Trigonal Cs4NiAu6Ge2 from first principles

The starting structure is that of Cs4Au7Sn2 (R-3m), with the Au on one of its sites replaced by Ni, and Sn replaced by Ge.

Method
VASP relaxed the atoms and the lattice in PBE, with PBE PAW potentials (Ni_pv, Ge_d, Cs_sv, Au), a 520 eV cutoff, Gaussian smearing of 0.1 eV and 5×5×5 k-points along the computed cell's own vectors. The spins are collinear and spin–orbit coupling is left out, so no moment has an orbital part. An atom's moment is the part within a sphere round it, so the atoms' moments needn't add up to the cell's.

Computing times, on virtual CPUs of a shared server
Method | k-points | Work | Runs | Total CPU time
PBE (VASP) | 5×5×5 | 1 cell of 13 atoms, relaxed | 6 | 11 h
A total includes any relaxation, mostly from another method's geometry, and further runs for band edges, spin states, other properties or references, whose cells and meshes can differ.

The PBE formation energy is against the pure elements, each relaxed by the same method, and has no fitted corrections. In a test on known compounds, such values lay typically 0.05 eV per atom from measured enthalpies, and over 0.18 in one case of ten. It doesn't show whether the crystal is stable against other compounds.

Results
Property | Method and value
Net spin moment of the 13-atom cell | PBE gives 0.00 μB
Formation energy | PBE gives −0.268 eV/atom
Volume | PBE gives 28.87 Å³ per atom

In PBE the state given has no atom with a moment of 0.1 μB or more, and no gap or one of under 0.1 eV. Its spins started with sizes of 1.5 μB on Ni. The crystal was first relaxed from a start with parallel spins, and two other patterns of signs were then tried at that geometry. Both ended with much the same moments as the first. An order that wasn't tried may lie lower. The relaxation kept the symmetry of the atoms and their starting spins. Any distortions of under 0.02 Å were then averaged out.

Structure
The crystal is trigonal (R-3m). Its 13-atom cell in POSCAR format:
Cs4NiAu6Ge2
1.0
3.3982 5.8858 0
-3.3982 5.8858 0
0 -3.9239 9.3823
Ni Ge Cs Au
1 2 4 6
Direct
0 0 0
0.4494 0.4494 0.3481
0.5506 0.5506 0.6519
0.8128 0.8128 0.4383
0.6847 0.6847 0.0542
0.3153 0.3153 0.9458
0.1872 0.1872 0.5617
0.7852 0.7852 0.7728
0.7977 0.2148 0.2272
0.2023 0.7852 0.7728
0.2148 0.7977 0.2272
0.7852 0.2023 0.7728
0.2148 0.2148 0.2272

Spin moments in μB, in the same order of atoms:
PBE: 0.00 0.00 0.00 0.00 0.00 0.00 0.00 0.00 0.00 0.00 0.00 0.00 0.00